Crystal record: TaNb2MoAs4 (Pmm2)

TaNb2MoAs4 was built from TaNb2MoP4 (Pmm2; itself made from MoP by substitution) by replacing P by As.

VASP relaxed the cell in r2SCAN, with PBE PAW potentials (As, Nb_sv, Mo_sv, Ta_pv), a 520 eV cutoff, Gaussian smearing of 0.1 eV. A copy was also relaxed with PBEsol (VASP), the machine-learned potential PET-OMat-S and LAK (VASP).

Computing times, on virtual CPUs of a shared Intel Xeon server
Method | k-points | One run
r2SCAN (VASP) | 11×11×3 | not given
r2SCAN (GPAW) | 11×11×3 | 2.3 min on 8 CPUs
PBEsol (VASP) | 11×11×3 | not given
LAK (VASP) | 11×11×3 | not given
PET-OMat-S | n/a | under 1 s on 1 CPU
One run is the wall time to compute the 8-atom cell from scratch, at fixed geometry with those k-points, plus any analysis of its bands, orbitals and charges, which differs between methods.

The density of states is a broadened average over interpolated bands, and can be 20% or more from the value at the Fermi level itself.

Property | Method and value
Formation energy (eV/atom) | r2SCAN gives −0.620, PBEsol gives −0.591, PET-OMat-S gives −0.500, LAK gives −0.521
Volume per atom (Å³) | r2SCAN gives 17.19, PBEsol gives 16.80, PET-OMat-S gives 17.42, LAK gives 17.75
Bulk modulus (GPa) | PET-OMat-S gives 163
Density of states at E_F (states/eV per atom) | r2SCAN gives 0.35, PBEsol gives 0.38, LAK gives 0.34

It has no band gap in r2SCAN, and the states at the Fermi level are mainly Nb d and Mo d.

At 0 K, PET-OMat-S finds no imaginary vibration in a supercell of 32 atoms.

data_TaNb2MoAs4
_symmetry_space_group_name_H-M 'Pmm2'
_symmetry_Int_Tables_number 25
_cell_length_a 3.404
_cell_length_b 3.419
_cell_length_c 11.816
_cell_angle_alpha 90
_cell_angle_beta 90
_cell_angle_gamma 90
loop_
_atom_site_label
_atom_site_fract_x
_atom_site_fract_y
_atom_site_fract_z
As1 0.5 0.5 0.0868
As2 0 0.5 0.3284
As3 0.5 0.5 0.5817
As4 0 0.5 0.8358
Nb1 0 0 0.0044
Nb2 0.5 0 0.7504
Mo1 0.5 0 0.2509
Ta1 0 0 0.495